Computed properties of GeSnSe2Te (R3m)

GeSnSe2Te was modelled from PbSnSe2Te (R3m; itself made from Sb2Se2Te by substitution) by replacing Pb by Ge.

The geometry is from rVV10 (420 eV cutoff) under symmetry constraints.

Computing times, on virtual CPUs of a shared Intel Xeon (Granite Rapids) server
Method | k-points | One run
rVV10 | 11×11×11 | 2.6 min on 1 CPU
One run is the wall time to compute the 5-atom cell from scratch, at fixed geometry with those k-points, plus any analysis of its bands, orbitals and charges, which differs between methods.

The density of states is a broadened average over interpolated bands, and can be 20% or more from the value at the Fermi level itself. The geometry comes from the rVV10 functional, which tends to make lattice constants too large, by up to about 3%.

Method | Formation energy (eV/atom) | Volume per atom (Å³) | Density of states at E_F (states/eV per atom)
rVV10 | −0.211 | 27.64 | 0.39

It has no band gap in rVV10, and the states at the Fermi level are mainly Se p and Te p.

data_GeSnSe2Te
_symmetry_space_group_name_H-M 'R3m'
_symmetry_Int_Tables_number 160
_cell_length_a 4.066
_cell_length_b 4.066
_cell_length_c 28.958
_cell_angle_alpha 90
_cell_angle_beta 90
_cell_angle_gamma 120
loop_
_atom_site_label
_atom_site_fract_x
_atom_site_fract_y
_atom_site_fract_z
Se1 0 0 0.9923
Se2 0 0 0.7757
Sn1 0 0 0.6009
Te1 0 0 0.2053
Ge1 0 0 0.3966